Relaxed structures: InAlPSb

In InAlPSb, every Sb atom was replaced by As or Bi. Each began in the structure of InAlPSb, and the atoms and the lattice relaxed within its symmetry.

InAlPSb (P3m1), relaxed in r2SCAN (VASP):
{"group": "P3m1", "cell": {"a": 4.217, "c": 7.077}, "sites": [["Al", "1c", "2/3", "1/3", 0.9662], ["In", "1b", "1/3", "2/3", 0.5148], ["P", "1b", "1/3", "2/3", 0.8767], ["Sb", "1c", "2/3", "1/3", 0.3423]]}

InAlPSb (P3m1), relaxed in PBEsol+D3(BJ) (GPAW):
{"group": "P3m1", "cell": {"a": 4.149, "c": 6.963}, "sites": [["Al", "1a", 0, 0, 0.036], ["In", "1c", "2/3", "1/3", 0.4833], ["P", "1c", "2/3", "1/3", 0.1215], ["Sb", "1a", 0, 0, 0.6591]]}

InAlPSb (P3m1), relaxed in revTPSS (VASP):
{"group": "P3m1", "cell": {"a": 4.209, "c": 7.078}, "sites": [["Al", "1a", 0, 0, 0.0349], ["In", "1c", "2/3", "1/3", 0.4845], ["P", "1c", "2/3", "1/3", 0.1219], ["Sb", "1a", 0, 0, 0.6588]]}

InAlPSb (P3m1), relaxed in SCAN+rVV10 (VASP):
{"group": "P3m1", "cell": {"a": 4.193, "c": 7.043}, "sites": [["Al", "1c", "2/3", "1/3", 0.9661], ["In", "1b", "1/3", "2/3", 0.5142], ["P", "1b", "1/3", "2/3", 0.8766], ["Sb", "1c", "2/3", "1/3", 0.3431]]}

InAlPSb (P3m1), relaxed in AM05 (SIESTA):
{"group": "P3m1", "cell": {"a": 4.234, "c": 7.074}, "sites": [["Al", "1c", "2/3", "1/3", 0.9652], ["In", "1b", "1/3", "2/3", 0.5146], ["P", "1b", "1/3", "2/3", 0.8776], ["Sb", "1c", "2/3", "1/3", 0.3426]]}

InAlPAs (P3m1), relaxed in r2SCAN (VASP):
{"group": "P3m1", "cell": {"a": 4.068, "c": 6.748}, "sites": [["Al", "1c", "2/3", "1/3", 0.9803], ["As", "1c", "2/3", "1/3", 0.3434], ["In", "1b", "1/3", "2/3", 0.4985], ["P", "1b", "1/3", "2/3", 0.8778]]}

InAlPAs (P3m1), relaxed in PBEsol+D3(BJ) (GPAW):
{"group": "P3m1", "cell": {"a": 4.024, "c": 6.664}, "sites": [["Al", "1c", "2/3", "1/3", 0.9787], ["As", "1c", "2/3", "1/3", 0.3439], ["In", "1b", "1/3", "2/3", 0.4994], ["P", "1b", "1/3", "2/3", 0.8781]]}

InAlPAs (P3m1), relaxed in revTPSS (VASP):
{"group": "P3m1", "cell": {"a": 4.073, "c": 6.756}, "sites": [["Al", "1c", "2/3", "1/3", 0.9795], ["As", "1c", "2/3", "1/3", 0.3429], ["In", "1b", "1/3", "2/3", 0.4988], ["P", "1b", "1/3", "2/3", 0.8788]]}

InAlPAs (P3m1), relaxed in SCAN+rVV10 (VASP):
{"group": "P3m1", "cell": {"a": 4.057, "c": 6.722}, "sites": [["Al", "1c", "2/3", "1/3", 0.9799], ["As", "1c", "2/3", "1/3", 0.3441], ["In", "1b", "1/3", "2/3", 0.498], ["P", "1b", "1/3", "2/3", 0.878]]}

InAlPAs (P3m1), relaxed in AM05 (SIESTA):
{"group": "P3m1", "cell": {"a": 4.091, "c": 6.764}, "sites": [["Al", "1c", "2/3", "1/3", 0.9794], ["As", "1c", "2/3", "1/3", 0.3442], ["In", "1b", "1/3", "2/3", 0.4983], ["P", "1b", "1/3", "2/3", 0.8781]]}

InAlPBi (P3m1), unstable to distortion according to a learned potential, relaxed in r2SCAN (VASP):
{"group": "P3m1", "cell": {"a": 4.259, "c": 7.234}, "sites": [["Al", "1a", 0, 0, 0.0399], ["Bi", "1a", 0, 0, 0.6608], ["In", "1c", "2/3", "1/3", 0.4769], ["P", "1c", "2/3", "1/3", 0.1223]]}

InAlPBi (P3m1), unstable to distortion according to a learned potential, relaxed in PBEsol (VASP):
{"group": "P3m1", "cell": {"a": 4.224, "c": 7.243}, "sites": [["Al", "1a", 0, 0, 0.0433], ["Bi", "1a", 0, 0, 0.6628], ["In", "1c", "2/3", "1/3", 0.4729], ["P", "1c", "2/3", "1/3", 0.1209]]}

InAlPBi (P3m1), unstable to distortion according to a learned potential, relaxed in PBEsol+D3(BJ) (GPAW):
{"group": "P3m1", "cell": {"a": 4.164, "c": 7.163}, "sites": [["Al", "1a", 0, 0, 0.0442], ["Bi", "1a", 0, 0, 0.6646], ["In", "1c", "2/3", "1/3", 0.4715], ["P", "1c", "2/3", "1/3", 0.1197]]}

InAlPBi (P3m1), unstable to distortion according to a learned potential, relaxed in revTPSS (VASP):
{"group": "P3m1", "cell": {"a": 4.213, "c": 7.319}, "sites": [["Al", "1a", 0, 0, 0.0433], ["Bi", "1a", 0, 0, 0.6647], ["In", "1c", "2/3", "1/3", 0.4716], ["P", "1c", "2/3", "1/3", 0.1204]]}

InAlPBi (P3m1), unstable to distortion according to a learned potential, relaxed in SCAN+rVV10 (VASP):
{"group": "P3m1", "cell": {"a": 4.218, "c": 7.211}, "sites": [["Al", "1c", "2/3", "1/3", 0.9591], ["Bi", "1c", "2/3", "1/3", 0.3386], ["In", "1b", "1/3", "2/3", 0.5241], ["P", "1b", "1/3", "2/3", 0.8781]]}

InAlPBi (P3m1), unstable to distortion according to a learned potential, relaxed in AM05 (SIESTA):
{"group": "P3m1", "cell": {"a": 4.274, "c": 7.255}, "sites": [["Al", "1c", "2/3", "1/3", 0.9567], ["Bi", "1c", "2/3", "1/3", 0.3389], ["In", "1b", "1/3", "2/3", 0.525], ["P", "1b", "1/3", "2/3", 0.8794]]}

InAlPAs (P3m1), held on the lattice of InAlPSb, relaxed in r2SCAN (VASP):
{"group": "P3m1", "cell": {"a": 4.216, "c": 7.078}, "sites": [["Al", "1c", "2/3", "1/3", 0.983], ["As", "1c", "2/3", "1/3", 0.3454], ["In", "1b", "1/3", "2/3", 0.4958], ["P", "1b", "1/3", "2/3", 0.8759]]}

InAlPAs (P3m1), held on the lattice of InAlPSb, relaxed in PBEsol (VASP):
{"group": "P3m1", "cell": {"a": 4.203, "c": 7.043}, "sites": [["Al", "1a", 0, 0, 0.0181], ["As", "1a", 0, 0, 0.654], ["In", "1c", "2/3", "1/3", 0.5034], ["P", "1c", "2/3", "1/3", 0.1246]]}

InAlPAs (P3m1), held on the lattice of InAlPSb, relaxed in PBEsol+D3(BJ) (GPAW):
{"group": "P3m1", "cell": {"a": 4.149, "c": 6.963}, "sites": [["Al", "1c", "2/3", "1/3", 0.9815], ["As", "1c", "2/3", "1/3", 0.3455], ["In", "1b", "1/3", "2/3", 0.4976], ["P", "1b", "1/3", "2/3", 0.8753]]}

InAlPAs (P3m1), held on the lattice of InAlPSb, relaxed in revTPSS (VASP):
{"group": "P3m1", "cell": {"a": 4.209, "c": 7.078}, "sites": [["Al", "1c", "2/3", "1/3", 0.9824], ["As", "1c", "2/3", "1/3", 0.3445], ["In", "1b", "1/3", "2/3", 0.4964], ["P", "1b", "1/3", "2/3", 0.8766]]}

InAlPAs (P3m1), held on the lattice of InAlPSb, relaxed in SCAN+rVV10 (VASP):
{"group": "P3m1", "cell": {"a": 4.193, "c": 7.043}, "sites": [["Al", "1c", "2/3", "1/3", 0.9825], ["As", "1c", "2/3", "1/3", 0.3456], ["In", "1b", "1/3", "2/3", 0.4968], ["P", "1b", "1/3", "2/3", 0.8751]]}

InAlPAs (P3m1), held on the lattice of InAlPSb, relaxed in AM05 (SIESTA):
{"group": "P3m1", "cell": {"a": 4.234, "c": 7.074}, "sites": [["Al", "1c", "2/3", "1/3", 0.9821], ["As", "1c", "2/3", "1/3", 0.3461], ["In", "1b", "1/3", "2/3", 0.496], ["P", "1b", "1/3", "2/3", 0.8758]]}
